ZnHgTi2O6 (R3)

This crystal was built from ZnTiO3 (R-3) by replacing 50% of the Zn by Hg in an ordered pattern.

We optimised the atoms and lattice with plane-wave HSE06 in our DFT code, keeping the symmetry. For comparison we relaxed it with r2SCAN (our DFT code) and the machine-learned potential MACE-MPA-0.

Computing times, on virtual CPUs of a shared AMD EPYC server
Method | k-points | One run
HSE06 (our DFT code) | 6×6×6 | 53 s on 4 CPUs
r2SCAN (our DFT code) | 6×6×6 | 40 s on 1 CPU
MS2 (GPAW) | 6×6×6 | not given
CAM-B3LYP (our DFT code) | 3×3×3 | 59 s on 1 CPU
MACE-MPA-0 | n/a | under 1 s on 1 CPU
One run is the wall time to compute the 10-atom cell from scratch, at fixed geometry with those k-points, plus any analysis of its bands, orbitals and charges, which differs between methods. Semilocal runs correct the energies, forces and stresses of CAM-B3LYP (our DFT code) for a coarse k-mesh, and a single run's time leaves them out.

Spin-orbit coupling is left out of the properties listed below, though the crystal holds Hg.

The crystal is trigonal (R3). Its primitive cell in extended XYZ format, in Å:
10
Lattice="2.5949 1.4981 4.8043 -2.5949 1.4981 4.8043 0 -2.9963 4.8043" pbc="T T T"
O -0.766 1.535 5.854
O 0.496 -1.562 8.488
O 1.712 -0.104 5.854
O -1.601 0.352 8.488
O -0.946 -1.431 5.854
O 1.105 1.21 8.488
Ti 0 0 9.395
Ti 0 0 5.073
Hg 0 0 12.597
Zn 0 0 1.972

At 0 K, HSE06 finds no imaginary vibration at the zone centre, though the hybrid CAM-B3LYP in our DFT code finds almost no stiffness against one strain.

Band gap (eV): HSE06 gives 3.95, r2SCAN gives 2.87
Formation energy (eV/atom): HSE06 gives −2.241, r2SCAN gives −2.364, MACE-MPA-0 gives −2.268
Volume per atom (Å³): HSE06 gives 11.21, r2SCAN gives 11.21, MACE-MPA-0 gives 11.64
Bulk modulus (GPa): MACE-MPA-0 gives 147
Harmonic-mean hole mass (m_e): r2SCAN gives 1.50
Shear modulus (GPa): MACE-MPA-0 gives 28

In HSE06 the gap is indirect. CAM-B3LYP typically makes a semiconductor's gap 2.5 eV too wide. The hybrid CAM-B3LYP in our DFT code disagrees on the band gap, giving 7.13 eV.